PbPtH6 (R-3m)

PbPtH6 was modelled from PbPtF6 (R-3m) by replacing F by H.

Method
VASP relaxed the cell in PBE, with PBE PAW potentials (H, Pt, Pb_d), a 520 eV cutoff, Gaussian smearing of 0.02 eV.

Computing times, on virtual CPUs of a shared server
Method | k-points | One run
PBE (VASP) | 5×5×5 | 26 s on 1 CPU
One run is the wall time to compute the 8-atom cell from scratch, at fixed geometry with those k-points, plus any analysis of its bands, orbitals and charges, which differs between methods.

A machine-learned potential finds that this structure, once disturbed, distorts and gains at least 49 meV per atom.

Properties
Method | Formation energy (eV/atom) | Volume per atom (Å³)
PBE | 0.095 | 10.54

It has no band gap in PBE. The machine-learned potential SevenNet-l3i5 has no result, as it relaxes the crystal to another structure.

Stability
In PBE it is unstable against its elements.

Structure
The crystal is trigonal (R-3m). Its primitive cell in extended XYZ format, in Å:
8
Lattice="3.3488 1.9335 2.1695 -3.3488 1.9335 2.1695 0 -3.8669 2.1695" pbc="T T T"
H 0 2.493 3.424
H 2.159 -1.246 3.424
H -2.159 1.246 3.085
H 0 -2.493 3.085
H 2.159 1.246 3.085
H -2.159 -1.246 3.424
Pt 0 0 0
Pb 0 0 3.254